Relaxed structures: LaNbO4

In LaNbO4, every La atom was replaced by Al or Sc. Each began in the structure of LaNbO4, and the atoms and the lattice relaxed within its symmetry.

LaNbO4 (C2/c), relaxed in PBEsol (VASP):
{"group": "C2/c", "cell": {"a": 7.234, "b": 11.405, "c": 5.148, "beta": 130.08}, "sites": [["La", "4e", 0, 0.1308, 0.75], ["Nb", "4e", 0, 0.4004, 0.25], ["O", "8f", 0.1489, 0.2954, 0.1606], ["O", "8f", 0.2343, 0.4686, 0.6941]]}

AlNbO4 (C2/c), relaxed in PBEsol (VASP):
{"group": "C2/c", "cell": {"a": 6.721, "b": 10.139, "c": 4.757, "beta": 134.92}, "sites": [["Al", "4e", 0, 0.1244, 0.75], ["Nb", "4e", 0, 0.3749, 0.25], ["O", "8f", 0.1891, 0.2047, 0.663], ["O", "8f", 0.2239, 0.4549, 0.7837]]}

ScNbO4 (C2/c), relaxed in PBEsol (VASP):
{"group": "C2/c", "cell": {"a": 6.804, "b": 10.49, "c": 4.935, "beta": 132.46}, "sites": [["Nb", "4e", 0, 0.3898, 0.25], ["O", "8f", 0.1792, 0.2854, 0.1719], ["O", "8f", 0.247, 0.032, 0.2733], ["Sc", "4e", 0, 0.1293, 0.75]]}
